Relaxed structures: Co2ZrSi2

In Co2ZrSi2, every Zr atom was replaced by Sc or Hf. Each began in the structure of Co2ZrSi2, and the atoms and the lattice relaxed within its symmetry.

Co2ScSi2 (I4/mmm), relaxed in rev-vdW-DF2 (CP2K):
{"group": "I4/mmm", "cell": {"a": 3.755, "c": 9.56}, "sites": [["Co", "4d", 0, 0.5, 0.25], ["Sc", "2a", 0, 0, 0], ["Si", "4e", 0, 0, 0.3766]]}

Co2HfSi2 (I4/mmm), relaxed in LDA (GPAW):
{"group": "I4/mmm", "cell": {"a": 3.667, "c": 9.464}, "sites": [["Co", "4d", 0, 0.5, 0.25], ["Hf", "2a", 0, 0, 0], ["Si", "4e", 0, 0, 0.3786]]}

Co2HfSi2 (I4/mmm), relaxed in rev-vdW-DF2 (CP2K):
{"group": "I4/mmm", "cell": {"a": 3.717, "c": 9.562}, "sites": [["Co", "4d", 0, 0.5, 0.25], ["Hf", "2a", 0, 0, 0], ["Si", "4e", 0, 0, 0.3789]]}
